In3SbSe3Te3 (Pm)

This crystal was derived from Bi3SbSe3Te3 (Pm; itself made from Bi2Te3 by substitution) by replacing Bi by In.

The DFT code relaxed the cell in PBE+D3(BJ), with the DFT code's soft PAW datasets, plane waves to 420 eV, Gaussian smearing of 0.1 eV. A copy was also relaxed with r2SCAN+rVV10.

Computing times, on virtual CPUs of a shared Intel Xeon (Granite Rapids) server
Method | k-points | One run
PBE+D3(BJ) | 5×7×3 | 3.5 min on 1 CPU
r2SCAN+rVV10 | 5×7×3 | 2.4 min on 2 CPUs
HSE03 | 3×4×2 | 6.2 min on 2 CPUs
One run is the wall time to compute the 10-atom cell from scratch, at fixed geometry with those k-points, plus any analysis of its bands, orbitals and charges, which differs between methods.

The density of states is a broadened average over interpolated bands, and can be 20% or more from the value at the Fermi level itself.

{"space_group": "Pm (No. 6)", "abc_angstrom": [7.119, 4.143, 9.742], "angles": [90, 104.52, 90], "sites": [["Se", "1a", 0.7934, 0, 0.3627], ["Se", "1a", 0.2232, 0, 0.6459], ["Se", "1b", 0.2822, 0.5, 0.3617], ["Sb", "1b", 0.9045, 0.5, 0.2034], ["Te", "1a", 0.0037, 0, 0.9958], ["Te", "1b", 0.4838, 0.5, 0.004], ["Te", "1b", 0.7037, 0.5, 0.6277], ["In", "1a", 0.5959, 0, 0.7998], ["In", "1a", 0.4062, 0, 0.2208], ["In", "1b", 0.1033, 0.5, 0.7782]]}

Method | Formation energy (eV/atom) | Volume per atom (Å³) | Density of states at E_F (states/eV per atom) | Highest phonon at Γ (cm⁻¹)
PBE+D3(BJ) | −0.308 | 27.81 | 0.18 | 188
r2SCAN+rVV10 | n/a | 28.59 | 0.15 | 196

It has no band gap in PBE+D3(BJ), and the states at the Fermi level are mainly Te p and Se p.

At 0 K, PBE+D3(BJ) finds no imaginary vibration at the zone centre.